K3La3S3TeSe2 (Cm)

This crystal was built from KLaSSe (R3m) by replacing 33.3% of the Se by Te in an ordered pattern.

r2SCAN: meta-GGA DFT (our DFT code), gave the structure
HSE06: hybrid DFT (our DFT code), at the r2SCAN geometry
PBEsol: plane-wave DFT (our DFT code), relaxed for itself

Computing times, on virtual CPUs of a shared AMD EPYC server
Method | k-points | One run
r2SCAN (our DFT code) | 4×4×4 | 2.4 min on 1 CPU
PBEsol (our DFT code) | 4×4×4 | 82 s on 1 CPU
MS2 (VASP) | 4×4×4 | not given
SCAN0 (VASP) | 2×2×2 | not given
HSE06 (our DFT code) | 2×2×2 | 74 s on 1 CPU
One run is the wall time to compute the 12-atom cell from scratch, at fixed geometry with those k-points, plus any analysis of its bands, orbitals and charges, which differs between methods.

Spin-orbit coupling is left out of the properties listed below, though the crystal holds Te. The formation energy's elemental references include the S8 molecule.

The crystal is monoclinic (Cm). Its primitive cell in extended XYZ format, in Å:
12
Lattice="-6.6093 -3.8152 0.0009 -6.6099 3.8162 0.0019 2.2049 -1.273 -7.5769" pbc="T T T"
S -4.4 2.522 -2.172
S -2.225 -1.259 -2.176
S -6.587 -1.266 -2.172
K -6.61 -3.682 -0.022
K -4.298 -0.062 -0.033
K -8.929 -0.065 -0.021
Te -4.412 0.004 -5.537
Se -8.805 0.003 -5.308
Se 0.001 -0.008 -5.31
La -8.764 -2.518 -3.641
La -6.653 1.297 -3.603
La -4.404 -2.598 -3.642

Band gap (eV): r2SCAN gives 2.53, HSE06 gives 2.91, PBEsol gives 2.07
Formation energy (eV/atom): r2SCAN gives −2.092, PBEsol gives −1.794
Volume per atom (Å³): r2SCAN gives 31.85, PBEsol gives 30.69
Mean static permittivity: r2SCAN gives 12.3, PBEsol gives 13.0

In r2SCAN the gap is indirect; the valence edge is mainly Te p, Se p and S p; the conduction edge is mainly La d. SCAN0 typically makes a semiconductor's gap 0.7 eV too wide. The hybrid SCAN0 in the program VASP disagrees on the band gap, giving 3.82 eV.

At 0 K, r2SCAN finds no imaginary vibration at the zone centre. Its r2SCAN energy of mixing from KLaSSe and KLaSTe in the R3m structure is +4 meV/atom.